Crystal record: HfTiIr2Si4 (Pm)

The starting structure is that of TiSi (Pnma), with 1/2 of the Ti replaced by Ir and 1/4 of the Ti replaced by Hf in one ordered arrangement.

Method
Structure relaxed by PBEsol in the program VASP. Relaxed separately: the machine-learned potential PET-OMat-S.

Computing times, on virtual CPUs of a shared server
Method | k-points | One run
PBEsol (VASP) | 8×9×6 | 5.9 min on 1 CPU
r2SCAN (VASP) | 8×9×6 | 3.5 min on 8 CPUs
PET-OMat-S | n/a | under 1 s on 1 CPU
One run is the wall time to compute the 8-atom cell from scratch, at fixed geometry with those k-points, plus any analysis of its bands, orbitals and charges, which differs between methods.

The density of states is a broadened average over interpolated bands, and can be 20% or more from the value at the Fermi level itself.

Structure
The crystal is monoclinic (Pm). Its primitive cell in fractional coordinates:
a, b, c = 4.688, 3.867, 6.412 Å; α, β, γ = 90°, 89.03°, 90°
Si 0.8353 0.5 0.531
Si 0.1194 0 0.45
Si 0.3745 0 0.97
Si 0.6714 0.5 0.05
Ti 0.1467 0.5 0.1793
Hf 0.3524 0.5 0.6866
Ir 0.6041 0 0.3166
Ir 0.8961 0 0.8166

Properties
Property | PBEsol | PET-OMat-S
Formation energy (eV/atom) | −0.560 | −0.483
Volume per atom (Å³) | 14.53 | 14.97
Bulk modulus (GPa) | n/a | 163
Density of states at E_F (states/eV per atom) | 0.55 | n/a

It has no band gap in PBEsol, and the states at the Fermi level are mainly Ir d and Ti d.

Stability
At 0 K, PET-OMat-S finds no imaginary vibration in a supercell of 64 atoms.